Relaxed structures: SrBaRu2O6

Hydrostatic pressure was applied to SrBaRu2O6. The atoms and the lattice relaxed at each pressure.

SrBaRu2O6 (Fm-3m), spin-polarized, unstable to distortion according to a learned potential, relaxed in AM05 (Quantum ESPRESSO) (doubtful):
{"group": "Fm-3m", "cell": {"a": 7.905}, "sites": [["Ba", "4b", 0, 0, 0.5], ["O", "24d", 0, 0.25, 0.25], ["Ru", "8c", 0.25, 0.25, 0.25], ["Sr", "4a", 0, 0, 0]]}

SrBaRu2O6 (Fm-3m), at 2 GPa, spin-polarized, relaxed in PBE (VASP):
{"group": "Fm-3m", "cell": {"a": 7.974}, "sites": [["Ba", "4b", 0, 0, 0.5], ["O", "24d", 0, 0.25, 0.25], ["Ru", "8c", 0.25, 0.25, 0.25], ["Sr", "4a", 0, 0, 0]]}

SrBaRu2O6 (Fm-3m), at 2 GPa, spin-polarized, relaxed in AM05 (Quantum ESPRESSO) (doubtful):
{"group": "Fm-3m", "cell": {"a": 7.876}, "sites": [["Ba", "4b", 0, 0, 0.5], ["O", "24d", 0, 0.25, 0.25], ["Ru", "8c", 0.25, 0.25, 0.25], ["Sr", "4a", 0, 0, 0]]}

SrBaRu2O6 (Fm-3m), at 4 GPa, spin-polarized, relaxed in PBE (VASP):
{"group": "Fm-3m", "cell": {"a": 7.944}, "sites": [["Ba", "4b", 0, 0, 0.5], ["O", "24d", 0, 0.25, 0.25], ["Ru", "8c", 0.25, 0.25, 0.25], ["Sr", "4a", 0, 0, 0]]}

SrBaRu2O6 (Fm-3m), at 4 GPa, spin-polarized, relaxed in AM05 (Quantum ESPRESSO) (doubtful):
{"group": "Fm-3m", "cell": {"a": 7.849}, "sites": [["Ba", "4b", 0, 0, 0.5], ["O", "24d", 0, 0.25, 0.25], ["Ru", "8c", 0.25, 0.25, 0.25], ["Sr", "4a", 0, 0, 0]]}

SrBaRu2O6 (Fm-3m), at 8 GPa, spin-polarized, relaxed in PBE (VASP):
{"group": "Fm-3m", "cell": {"a": 7.889}, "sites": [["Ba", "4b", 0, 0, 0.5], ["O", "24d", 0, 0.25, 0.25], ["Ru", "8c", 0.25, 0.25, 0.25], ["Sr", "4a", 0, 0, 0]]}

SrBaRu2O6 (Fm-3m), at 8 GPa, spin-polarized, relaxed in AM05 (Quantum ESPRESSO) (doubtful):
{"group": "Fm-3m", "cell": {"a": 7.799}, "sites": [["Ba", "4b", 0, 0, 0.5], ["O", "24d", 0, 0.25, 0.25], ["Ru", "8c", 0.25, 0.25, 0.25], ["Sr", "4a", 0, 0, 0]]}
